Relaxed structures: NaRbBi2S4

In NaRbBi2S4, every S atom was replaced by O, Se or Te. Each began in the structure of NaRbBi2S4, and the atoms and the lattice relaxed within its symmetry.

NaRbBi2S4 (C2), relaxed in r2SCAN (our DFT code):
{"group": "C2", "cell": {"a": 8.748, "b": 8.949, "c": 7.16, "beta": 122.81}, "sites": [["Bi", "2a", 0, 0.5531, 0], ["Bi", "2b", 0, 0.7325, 0.5], ["Na", "2a", 0, 0.0096, 0], ["Rb", "2b", 0, 0.2706, 0.5], ["S", "4c", 0.2106, 0.7369, 0.9699], ["S", "4c", 0.2142, 0.5479, 0.4797]]}

NaRbBi2S4 (C2), relaxed in PBEsol+D3(BJ) (VASP):
{"group": "C2", "cell": {"a": 8.386, "b": 8.309, "c": 7.017, "beta": 122.73}, "sites": [["Bi", "2a", 0, 0.5413, 0], ["Bi", "2b", 0, 0.7461, 0.5], ["Na", "2a", 0, 0.0153, 0], ["Rb", "2b", 0, 0.2624, 0.5], ["S", "4c", 0.2191, 0.5358, 0.4776], ["S", "4c", 0.2217, 0.7492, 0.9711]]}

NaRbBi2O4 (C2), relaxed in r2SCAN (our DFT code):
{"group": "C2", "cell": {"a": 7.676, "b": 9.044, "c": 5.858, "beta": 127.29}, "sites": [["Bi", "2a", 0, 0.5346, 0], ["Bi", "2b", 0, 0.7282, 0.5], ["Na", "2a", 0, 0.0675, 0], ["O", "4c", 0.2049, 0.6736, 0.977], ["O", "4c", 0.2066, 0.5813, 0.4914], ["Rb", "2b", 0, 0.2952, 0.5]]}

NaRbBi2O4 (C2), relaxed in PBEsol (our DFT code):
{"group": "C2", "cell": {"a": 7.675, "b": 8.743, "c": 5.876, "beta": 127.11}, "sites": [["Bi", "2a", 0, 0.5335, 0], ["Bi", "2b", 0, 0.7321, 0.5], ["Na", "2a", 0, 0.0626, 0], ["O", "4c", 0.2057, 0.6778, 0.9757], ["O", "4c", 0.2074, 0.5796, 0.49], ["Rb", "2b", 0, 0.2924, 0.5]]}

NaRbBi2Se4 (C2), relaxed in PBEsol (our DFT code):
{"group": "C2", "cell": {"a": 8.789, "b": 9.047, "c": 7.391, "beta": 122.15}, "sites": [["Bi", "2a", 0, 0.5542, 0], ["Bi", "2b", 0, 0.7306, 0.5], ["Na", "2a", 0, 0.0117, 0], ["Rb", "2b", 0, 0.2709, 0.5], ["Se", "4c", 0.2218, 0.7472, 0.9677], ["Se", "4c", 0.2222, 0.5368, 0.4729]]}

NaRbBi2Se4 (C2), relaxed in PBEsol+D3(BJ) (VASP):
{"group": "C2", "cell": {"a": 8.574, "b": 8.639, "c": 7.302, "beta": 122.88}, "sites": [["Bi", "2a", 0, 0.5445, 0], ["Bi", "2b", 0, 0.7412, 0.5], ["Na", "2a", 0, 0.0147, 0], ["Rb", "2b", 0, 0.2665, 0.5], ["Se", "4c", 0.2286, 0.5291, 0.4783], ["Se", "4c", 0.2289, 0.7551, 0.9717]]}

NaRbBi2Te4 (C2), relaxed in PBEsol (our DFT code):
{"group": "C2", "cell": {"a": 9.07, "b": 9.773, "c": 7.877, "beta": 121.9}, "sites": [["Bi", "2a", 0, 0.5626, 0], ["Bi", "2b", 0, 0.7171, 0.5], ["Na", "2a", 0, 0.0095, 0], ["Rb", "2b", 0, 0.2812, 0.5], ["Te", "4c", 0.2315, 0.753, 0.9638], ["Te", "4c", 0.2376, 0.5295, 0.4692]]}

NaRbBi2Te4 (C2), relaxed in PBEsol+D3(BJ) (VASP):
{"group": "C2", "cell": {"a": 8.644, "b": 9.476, "c": 7.785, "beta": 123.52}, "sites": [["Bi", "2a", 0, 0.5505, 0], ["Bi", "2b", 0, 0.7225, 0.5], ["Na", "2a", 0, 0.9981, 0], ["Rb", "2b", 0, 0.301, 0.5], ["Te", "4c", 0.2333, 0.0293, 0.5175], ["Te", "4c", 0.2466, 0.7523, 0.9723]]}

NaRbBi2Se4 (C2), held on the lattice of NaRbBi2S4, relaxed in r2SCAN (our DFT code):
{"group": "C2", "cell": {"a": 8.751, "b": 8.947, "c": 7.16, "beta": 122.82}, "sites": [["Bi", "2a", 0, 0.5476, 0], ["Bi", "2b", 0, 0.7367, 0.5], ["Na", "2a", 0, 0.0116, 0], ["Rb", "2b", 0, 0.2722, 0.5], ["Se", "4c", 0.2232, 0.7449, 0.977], ["Se", "4c", 0.2297, 0.5387, 0.4907]]}

NaRbBi2Se4 (C2), held on the lattice of NaRbBi2S4, relaxed in PBEsol (our DFT code):
{"group": "C2", "cell": {"a": 8.573, "b": 8.699, "c": 7.101, "beta": 122.4}, "sites": [["Bi", "2a", 0, 0.5435, 0], ["Bi", "2b", 0, 0.7421, 0.5], ["Na", "2a", 0, 0.014, 0], ["Rb", "2b", 0, 0.268, 0.5], ["Se", "4c", 0.2284, 0.7525, 0.9761], ["Se", "4c", 0.2316, 0.5314, 0.4869]]}

NaRbBi2Se4 (C2), held on the lattice of NaRbBi2S4, relaxed in PBEsol+D3(BJ) (VASP):
{"group": "C2", "cell": {"a": 8.389, "b": 8.311, "c": 7.017, "beta": 122.76}, "sites": [["Bi", "2a", 0, 0.5286, 0], ["Bi", "2b", 0, 0.7613, 0.5], ["Na", "2a", 0, 0.0231, 0], ["Rb", "2b", 0, 0.249, 0.5], ["Se", "4c", 0.2282, 0.5185, 0.4909], ["Se", "4c", 0.2342, 0.7682, 0.979]]}
